Relaxed structures: Zr3NiSi3

The amount of Ge in Zr3NiSi3 was varied, by putting it in place of one Si atom (next to 1 Ni, 1 Si and 7 Zr) in cells of 28 and 14 atoms. In each cell the atoms and the lattice relaxed.

Zr3NiSi3 (C2/m), relaxed in PBEsol (our DFT code):
{"group": "C2/m", "cell": {"a": 9.797, "b": 3.821, "c": 12.866, "beta": 110.04}, "sites": [["Ni", "4i", 0.2381, 0.5, 0.3966], ["Si", "4i", 0.0342, 0.5, 0.2349], ["Si", "4i", 0.1144, 0.5, 0.076], ["Si", "4i", 0.1379, 0.5, 0.543], ["Zr", "4i", 0.0209, 0, 0.3783], ["Zr", "4i", 0.1068, 0, 0.9208], ["Zr", "4i", 0.2469, 0, 0.2271]]}

Zr3NiSi3 (C2/m), relaxed in HSE06 (our DFT code):
{"group": "C2/m", "cell": {"a": 9.828, "b": 3.843, "c": 12.913, "beta": 110.17}, "sites": [["Ni", "4i", 0.2397, 0.5, 0.3973], ["Si", "4i", 0.0359, 0.5, 0.2356], ["Si", "4i", 0.1142, 0.5, 0.0758], ["Si", "4i", 0.1379, 0.5, 0.5431], ["Zr", "4i", 0.0224, 0, 0.3784], ["Zr", "4i", 0.1065, 0, 0.9201], ["Zr", "4i", 0.2476, 0, 0.2261]]}

Zr3NiSi3 (C2/m), relaxed in LDA (CP2K):
{"group": "C2/m", "cell": {"a": 9.718, "b": 3.787, "c": 12.773, "beta": 110.08}, "sites": [["Ni", "4i", 0.2384, 0.5, 0.3965], ["Si", "4i", 0.0347, 0.5, 0.235], ["Si", "4i", 0.1148, 0.5, 0.076], ["Si", "4i", 0.1386, 0.5, 0.5431], ["Zr", "4i", 0.021, 0, 0.3784], ["Zr", "4i", 0.1068, 0, 0.9208], ["Zr", "4i", 0.2475, 0, 0.2272]]}

Ge substituting for Si (next to 1 Ni, 1 Si and 7 Zr) in Zr3NiSi3 (C2/m), 8.33% Ge, relaxed in r2SCAN (our DFT code):
28
Lattice="-4.936 1.9285 0.004 4.9352 5.7834 -0.0031 -0.4749 -1.9293 -12.1756" pbc="T T T"
Si 0.305 -0.002 -11.241
Zr -1.883 1.925 -11.2
Si 0.307 3.854 -11.25
Zr 3.052 3.856 -11.205
Zr -3.982 -0.003 -9.409
Zr 0.952 1.927 -9.41
Si -1.172 -0.003 -9.305
Si -1.173 3.856 -9.308
Zr -1.95 1.928 -7.569
Zr 2.987 3.853 -7.571
Ni 0.112 -0.006 -7.335
Ni 0.115 3.856 -7.342
Si 1.054 1.925 -6.621
Si 1.071 5.782 -6.621
Si -1.543 0.009 -5.562
Si -1.536 3.849 -5.567
Ni -0.602 5.786 -4.886
Ni -0.591 1.929 -4.827
Zr -3.461 1.946 -4.623
Zr 1.475 3.838 -4.627
Si 0.7 1.93 -2.861
Ge 0.728 5.782 -2.865
Zr -1.436 3.853 -2.761
Zr 3.532 5.788 -2.764
Zr -3.529 1.947 -0.948
Si -0.787 1.929 -0.921
Zr 1.404 3.837 -0.95
Si -0.809 5.784 -0.899

Ge substituting for Si (next to 1 Ni, 1 Si and 7 Zr) in Zr3NiSi3 (C2/m), 8.33% Ge, relaxed in PBEsol (our DFT code):
28
Lattice="-4.9046 1.9144 0 4.9042 5.7421 0.0007 -0.4816 -1.9152 -12.0997" pbc="T T T"
Si 0.301 -0.002 -11.17
Si 0.303 3.827 -11.179
Zr -1.88 1.911 -11.135
Zr 3.023 3.829 -11.137
Zr -3.969 -0.003 -9.352
Si -1.184 -0.003 -9.252
Zr 0.933 1.913 -9.349
Si -1.185 3.828 -9.255
Zr -1.951 1.914 -7.526
Zr 2.954 3.826 -7.524
Ni 0.1 -0.005 -7.297
Ni 0.103 3.829 -7.302
Si 1.042 1.912 -6.576
Si 1.058 5.741 -6.577
Si -1.536 0.009 -5.531
Si -1.531 3.821 -5.535
Ni -0.586 1.915 -4.792
Ni -0.596 5.744 -4.845
Zr -3.435 1.93 -4.593
Zr 1.47 3.813 -4.593
Si 0.705 1.916 -2.84
Ge 0.733 5.74 -2.842
Zr -1.423 3.827 -2.747
Zr 3.512 5.746 -2.746
Zr -3.507 1.931 -0.942
Si -0.789 1.915 -0.916
Zr 1.395 3.811 -0.94
Si -0.81 5.742 -0.895

Ge substituting for Si (next to 1 Ni, 1 Si and 7 Zr) in Zr3NiSi3 (C2/m), 8.33% Ge, relaxed in HSE06 (our DFT code):
28
Lattice="-4.9195 1.9265 0.0073 4.9183 5.7765 -0.0062 -0.4651 -1.9274 -12.1342" pbc="T T T"
Si 0.318 -0.002 -11.206
Zr -1.867 1.922 -11.155
Si 0.319 3.849 -11.214
Zr 3.05 3.851 -11.164
Zr -3.959 -0.004 -9.385
Zr 0.959 1.924 -9.389
Si -1.163 -0.004 -9.268
Si -1.164 3.851 -9.27
Zr -1.931 1.925 -7.543
Zr 2.989 3.849 -7.548
Ni 0.124 -0.006 -7.31
Ni 0.127 3.85 -7.315
Si 1.055 1.922 -6.599
Si 1.07 5.775 -6.599
Si -1.533 0.009 -5.543
Si -1.527 3.845 -5.547
Ni -0.604 5.78 -4.869
Ni -0.593 1.928 -4.814
Zr -3.452 1.943 -4.604
Zr 1.467 3.833 -4.612
Si 0.699 1.928 -2.858
Ge 0.723 5.775 -2.861
Zr -1.434 3.85 -2.738
Zr 3.517 5.781 -2.745
Zr 1.399 3.834 -0.953
Zr -3.518 1.945 -0.948
Si -0.789 1.927 -0.914
Si -0.812 5.777 -0.892

Ge substituting for Si (next to 1 Ni, 1 Si and 7 Zr) in Zr3NiSi3 (C2/m), 8.33% Ge, relaxed in LDA (CP2K):
28
Lattice="-4.8642 1.8971 0.0028 4.8637 5.6901 -0.002 -0.4708 -1.898 -12.0073" pbc="T T T"
Si 0.31 -0.002 -11.086
Si 0.312 3.792 -11.094
Zr 3.005 3.795 -11.053
Zr -1.858 1.893 -11.049
Zr -3.926 -0.003 -9.277
Zr 0.935 1.896 -9.277
Si -1.166 -0.003 -9.179
Si -1.166 3.794 -9.182
Zr -1.93 1.897 -7.466
Zr 2.935 3.791 -7.466
Ni 0.106 -0.005 -7.241
Ni 0.11 3.794 -7.247
Si 1.031 1.895 -6.527
Si 1.047 5.689 -6.528
Si -1.514 0.008 -5.486
Si -1.509 3.787 -5.49
Ni -0.581 1.897 -4.754
Ni -0.591 5.692 -4.806
Zr -3.405 1.912 -4.556
Zr 1.459 3.779 -4.559
Si 0.698 1.899 -2.82
Ge 0.724 5.689 -2.824
Zr -1.413 3.793 -2.726
Zr 3.479 5.693 -2.728
Zr -3.478 1.912 -0.935
Si -0.787 1.898 -0.909
Zr 1.383 3.778 -0.936
Si -0.807 5.69 -0.888

Ge substituting for Si (next to 1 Ni, 1 Si and 7 Zr) in Zr3NiSi3 (C2/m), 16.7% Ge, relaxed in r2SCAN (our DFT code):
14
Lattice="0 -3.8604 0 -4.9428 -1.9302 0.0062 -0.4698 -1.9302 -12.1961" pbc="T T T"
Si -4.634 -5.791 -11.252
Zr -1.884 -5.791 -11.214
Zr -3.986 -3.86 -9.419
Si -1.171 -3.86 -9.319
Zr -1.947 -1.93 -7.584
Ni -4.83 -5.791 -7.34
Si -3.87 -3.86 -6.635
Si -1.546 -3.86 -5.576
Ni -0.597 -1.93 -4.892
Zr -3.462 -5.791 -4.647
Ge -4.207 -3.86 -2.861
Zr -1.41 -3.86 -2.764
Zr -3.533 -1.93 -0.927
Si -0.811 -1.93 -0.898

Ge substituting for Si (next to 1 Ni, 1 Si and 7 Zr) in Zr3NiSi3 (C2/m), 16.7% Ge, relaxed in PBEsol (our DFT code):
14
Lattice="0 -3.8323 0 -4.9112 -1.9162 0.0024 -0.476 -1.9162 -12.1187" pbc="T T T"
Si -4.606 -5.748 -11.184
Zr -1.881 -5.748 -11.148
Zr -3.972 -3.832 -9.362
Si -1.182 -3.832 -9.265
Zr -1.948 -1.916 -7.539
Ni -4.809 -5.748 -7.305
Si -3.851 -3.832 -6.593
Si -1.54 -3.832 -5.544
Ni -0.591 -1.916 -4.85
Zr -3.436 -5.748 -4.615
Ge -4.172 -3.832 -2.841
Zr -1.398 -3.832 -2.75
Zr -3.512 -1.916 -0.922
Si -0.812 -1.916 -0.895

Ge substituting for Si (next to 1 Ni, 1 Si and 7 Zr) in Zr3NiSi3 (C2/m), 16.7% Ge, relaxed in HSE06 (our DFT code):
14
Lattice="0 -3.8562 0 -4.9257 -1.9281 0.009 -0.4611 -1.9281 -12.1569" pbc="T T T"
Si -4.605 -5.784 -11.216
Zr -1.87 -5.784 -11.172
Zr -3.962 -3.856 -9.397
Si -1.162 -3.856 -9.284
Zr -1.926 -1.928 -7.559
Ni -4.799 -5.784 -7.314
Si -3.853 -3.856 -6.611
Si -1.536 -3.856 -5.558
Ni -0.6 -1.928 -4.877
Zr -3.455 -5.784 -4.631
Ge -4.196 -3.856 -2.855
Zr -1.409 -3.856 -2.741
Zr -3.521 -1.928 -0.928
Si -0.813 -1.928 -0.892

Ge substituting for Si (next to 1 Ni, 1 Si and 7 Zr) in Zr3NiSi3 (C2/m), 16.7% Ge, relaxed in LDA (CP2K):
14
Lattice="0 -3.7968 0 -4.8704 -1.8984 0.005 -0.4655 -1.8984 -12.0253" pbc="T T T"
Si -4.557 -5.695 -11.096
Zr -1.859 -5.695 -11.062
Zr -3.93 -3.797 -9.286
Si -1.164 -3.797 -9.192
Zr -1.927 -1.898 -7.478
Ni -4.762 -5.695 -7.246
Si -3.822 -3.797 -6.54
Si -1.517 -3.797 -5.499
Ni -0.586 -1.898 -4.811
Zr -3.406 -5.695 -4.577
Ge -4.139 -3.797 -2.82
Zr -1.39 -3.797 -2.729
Zr -3.482 -1.898 -0.917
Si -0.809 -1.898 -0.888
